Relaxed structures: CdHg2ZnS4

In CdHg2ZnS4, one Zn atom in 4 was replaced by Al or Ga. All runs used one cell of 32 atoms, in which the atoms and the lattice relaxed.

CdHg2ZnS4 (R3m), relaxed in optB88-vdW (SIESTA):
{"group": "R3m", "cell": {"a": 4.131, "c": 40.687}, "sites": [["Cd", "3a", 0, 0, 0.2502], ["Hg", "3a", 0, 0, 0.0036], ["Hg", "3a", 0, 0, 0.4978], ["S", "3a", 0, 0, 0.0672], ["S", "3a", 0, 0, 0.313], ["S", "3a", 0, 0, 0.5612], ["S", "3a", 0, 0, 0.8076], ["Zn", "3a", 0, 0, 0.7495]]}

Al substituting for Zn in CdHg2ZnS4 (R3m), 1 in 4, relaxed in r2SCAN (VASP):
{"group": "R3m", "cell": {"a": 8.196, "c": 40.529}, "sites": [["Al", "3a", 0, 0, 0.7494], ["Cd", "3a", 0, 0, 0.2489], ["Cd", "9b", 0.0011, 0.5005, 0.2502], ["Hg", "3a", 0, 0, 0.0009], ["Hg", "3a", 0, 0, 0.4975], ["Hg", "9b", 0.0034, 0.5017, 0.4975], ["Hg", "9b", 0.0067, 0.5033, 0.0018], ["S", "3a", 0, 0, 0.1858], ["S", "3a", 0, 0, 0.4335], ["S", "3a", 0, 0, 0.6939], ["S", "3a", 0, 0, 0.9386], ["S", "9b", 0.0009, 0.5005, 0.1874], ["S", "9b", 0.001, 0.5005, 0.9392], ["S", "9b", 0.0025, 0.5013, 0.6929], ["S", "9b", 0.0134, 0.5067, 0.4323], ["Zn", "9b", 0.1716, 0.3433, 0.0828]]}

Al substituting for Zn in CdHg2ZnS4 (R3m), 1 in 4, relaxed in PBEsol (VASP):
{"group": "R3m", "cell": {"a": 8.143, "c": 40.114}, "sites": [["Al", "3a", 0, 0, 0.7496], ["Cd", "3a", 0, 0, 0.249], ["Cd", "9b", 0.0011, 0.5006, 0.2502], ["Hg", "3a", 0, 0, 0.001], ["Hg", "3a", 0, 0, 0.4974], ["Hg", "9b", 0.0032, 0.5016, 0.4975], ["Hg", "9b", 0.0063, 0.5032, 0.0019], ["S", "3a", 0, 0, 0.1858], ["S", "3a", 0, 0, 0.4335], ["S", "3a", 0, 0, 0.6933], ["S", "3a", 0, 0, 0.9385], ["S", "9b", 0.0009, 0.5004, 0.9391], ["S", "9b", 0.001, 0.5005, 0.1872], ["S", "9b", 0.0026, 0.5013, 0.6926], ["S", "9b", 0.0102, 0.5051, 0.4324], ["Zn", "9b", 0.1711, 0.3422, 0.083]]}

Al substituting for Zn in CdHg2ZnS4 (R3m), 1 in 4, relaxed in optB88-vdW (SIESTA):
{"group": "R3m", "cell": {"a": 8.304, "c": 40.768}, "sites": [["Al", "3a", 0, 0, 0.7507], ["Cd", "3a", 0, 0, 0.252], ["Cd", "9b", 0.1678, 0.3357, 0.5828], ["Hg", "3a", 0, 0, 0.0027], ["Hg", "3a", 0, 0, 0.4993], ["Hg", "9b", 0.1696, 0.3392, 0.3356], ["Hg", "9b", 0.1706, 0.3411, 0.8312], ["S", "3a", 0, 0, 0.0665], ["S", "3a", 0, 0, 0.3152], ["S", "3a", 0, 0, 0.5621], ["S", "3a", 0, 0, 0.8073], ["S", "9b", 0.1677, 0.3354, 0.6458], ["S", "9b", 0.1679, 0.3359, 0.8945], ["S", "9b", 0.1684, 0.3369, 0.1408], ["S", "9b", 0.172, 0.344, 0.4009], ["Zn", "9b", 0.0075, 0.5038, 0.75]]}

Ga substituting for Zn in CdHg2ZnS4 (R3m), 1 in 4, relaxed in r2SCAN (VASP):
{"group": "R3m", "cell": {"a": 8.2, "c": 40.468}, "sites": [["Cd", "3a", 0, 0, 0.7505], ["Cd", "9b", 0.1669, 0.3339, 0.0834], ["Ga", "3a", 0, 0, 0.2499], ["Hg", "3a", 0, 0, 0.5036], ["Hg", "3a", 0, 0, 0.9988], ["Hg", "9b", 0.1675, 0.335, 0.8359], ["Hg", "9b", 0.1694, 0.3388, 0.3316], ["S", "3a", 0, 0, 0.0613], ["S", "3a", 0, 0, 0.3067], ["S", "3a", 0, 0, 0.5672], ["S", "3a", 0, 0, 0.8134], ["S", "9b", 0.1667, 0.3335, 0.3943], ["S", "9b", 0.1673, 0.3346, 0.1462], ["S", "9b", 0.1675, 0.335, 0.6406], ["S", "9b", 0.1683, 0.3366, 0.9006], ["Zn", "9b", 0.0051, 0.5026, 0.2502]]}

Ga substituting for Zn in CdHg2ZnS4 (R3m), 1 in 4, relaxed in PBEsol (VASP):
{"group": "R3m", "cell": {"a": 8.146, "c": 40.056}, "sites": [["Cd", "3a", 0, 0, 0.2504], ["Cd", "9b", 0.1669, 0.3339, 0.5834], ["Ga", "3a", 0, 0, 0.7498], ["Hg", "3a", 0, 0, 0.0035], ["Hg", "3a", 0, 0, 0.4986], ["Hg", "9b", 0.1674, 0.3348, 0.3359], ["Hg", "9b", 0.1692, 0.3385, 0.8315], ["S", "3a", 0, 0, 0.0672], ["S", "3a", 0, 0, 0.3135], ["S", "3a", 0, 0, 0.5613], ["S", "3a", 0, 0, 0.8073], ["S", "9b", 0.1668, 0.3335, 0.8944], ["S", "9b", 0.1671, 0.3343, 0.4005], ["S", "9b", 0.1672, 0.3345, 0.6463], ["S", "9b", 0.1675, 0.335, 0.1408], ["Zn", "9b", 0.0045, 0.5022, 0.75]]}

Ga substituting for Zn in CdHg2ZnS4 (R3m), 1 in 4, relaxed in optB88-vdW (SIESTA):
{"group": "R3m", "cell": {"a": 8.323, "c": 40.644}, "sites": [["Cd", "3a", 0, 0, 0.7501], ["Cd", "9b", 0.1673, 0.3345, 0.0834], ["Ga", "3a", 0, 0, 0.2493], ["Hg", "3a", 0, 0, 0.5038], ["Hg", "3a", 0, 0, 0.9988], ["Hg", "9b", 0.1672, 0.3344, 0.8355], ["Hg", "9b", 0.1693, 0.3385, 0.3311], ["S", "3a", 0, 0, 0.0621], ["S", "3a", 0, 0, 0.3082], ["S", "3a", 0, 0, 0.5676], ["S", "3a", 0, 0, 0.8131], ["S", "9b", 0.0054, 0.5027, 0.5668], ["S", "9b", 0.1667, 0.3334, 0.3947], ["S", "9b", 0.1676, 0.3353, 0.1465], ["S", "9b", 0.1677, 0.3355, 0.6412], ["Zn", "9b", 0.002, 0.501, 0.2498]]}
